Relaxed structures: Bi3As5

In Bi3As5 at 1 GPa, every Bi atom was replaced by Ge or Sn. Each began in the structure of Bi3As5, and the atoms and the lattice relaxed at 1 GPa within its symmetry.

Bi3As5 (R3m), at 1 GPa, relaxed in r2SCAN (VASP):
{"group": "R3m", "cell": {"a": 8.196, "c": 11.052}, "sites": [["As", "3a", 0, 0, 0.2336], ["As", "3a", 0, 0, 0.7831], ["As", "9b", 0.1792, 0.3584, 0.5618], ["Bi", "9b", 0.0019, 0.501, 0.766]]}

Ge3As5 (R3m), at 1 GPa, relaxed in PBEsol (GPAW):
{"group": "R3m", "cell": {"a": 7.483, "c": 9.651}, "sites": [["As", "3a", 0, 0, 0.2418], ["As", "3a", 0, 0, 0.7681], ["As", "9b", 0.1689, 0.3378, 0.5689], ["Ge", "9b", 0.0036, 0.5018, 0.7612]]}

Ge3As5 (R3m), at 1 GPa, relaxed in r2SCAN (VASP) (doubtful: it relaxed to a cell whose proportions differ from the given one's by over 8%):
{"group": "R3m", "cell": {"a": 7.463, "c": 10.455}, "sites": [["As", "3a", 0, 0, 0.2282], ["As", "3a", 0, 0, 0.7756], ["As", "9b", 0.1689, 0.3379, 0.5594], ["Ge", "9b", 0.0061, 0.5031, 0.7727]]}

Sn3As5 (R3m), at 1 GPa, relaxed in PBEsol (GPAW):
{"group": "R3m", "cell": {"a": 7.965, "c": 9.924}, "sites": [["As", "3a", 0, 0, 0.2493], ["As", "3a", 0, 0, 0.7731], ["As", "9b", 0.1774, 0.3548, 0.57], ["Sn", "9b", 0.1683, 0.3366, 0.0892]]}

Sn3As5 (R3m), at 1 GPa, relaxed in r2SCAN (VASP):
{"group": "R3m", "cell": {"a": 8.015, "c": 10.084}, "sites": [["As", "3a", 0, 0, 0.2505], ["As", "3a", 0, 0, 0.7772], ["As", "9b", 0.1789, 0.3579, 0.5674], ["Sn", "9b", 0.1677, 0.3354, 0.09]]}
